PdCoNi2B4 (Pm)

PdCoNi2B4 was built from FeCoNi2B4 (Pm; itself made from FeB by substitution) by replacing Fe by Pd.

Structure relaxed by PBEsol in the program VASP. Relaxed separately: the machine-learned potential PET-OMat-S.

Computing times, on virtual CPUs of a shared Intel Xeon server
Method | k-points | One run
PBEsol (VASP) | 9×12×7 | 2.1 min on 2 CPUs
PET-OMat-S | n/a | under 1 s on 1 CPU
One run is the wall time to compute the 8-atom cell from scratch, at fixed geometry with those k-points, plus any analysis of its bands, orbitals and charges, which differs between methods.

The properties listed below are for a state with no moment on Co or Ni. The density of states is a broadened average over interpolated bands, and can be 20% or more from the value at the Fermi level itself.

The crystal is monoclinic (Pm). Its primitive cell in POSCAR format:
PdCoNi2B4
1.0
3.9701 0 0.0699
0 -3.001 0
-0.008 0 -5.639
B Pd Co Ni
4 1 1 2
Direct
0.8897 0.5 0.0128
0.128 0 0.9519
0.3753 0 0.4892
0.6037 0.5 0.5496
0.8806 0 0.3214
0.12 0.5 0.6865
0.3796 0.5 0.1623
0.623 0 0.8262

Property | Method and value
Formation energy (eV/atom) | PBEsol gives −0.244, PET-OMat-S gives −0.166
Volume per atom (Å³) | PBEsol gives 8.40, PET-OMat-S gives 8.63
Bulk modulus (GPa) | PET-OMat-S gives 250
Density of states at E_F (states/eV per atom) | PBEsol gives 0.52

It has no band gap in PBEsol, and the states at the Fermi level are mainly Ni d and Co d.

At 0 K, PET-OMat-S finds no imaginary vibration in a supercell of 32 atoms.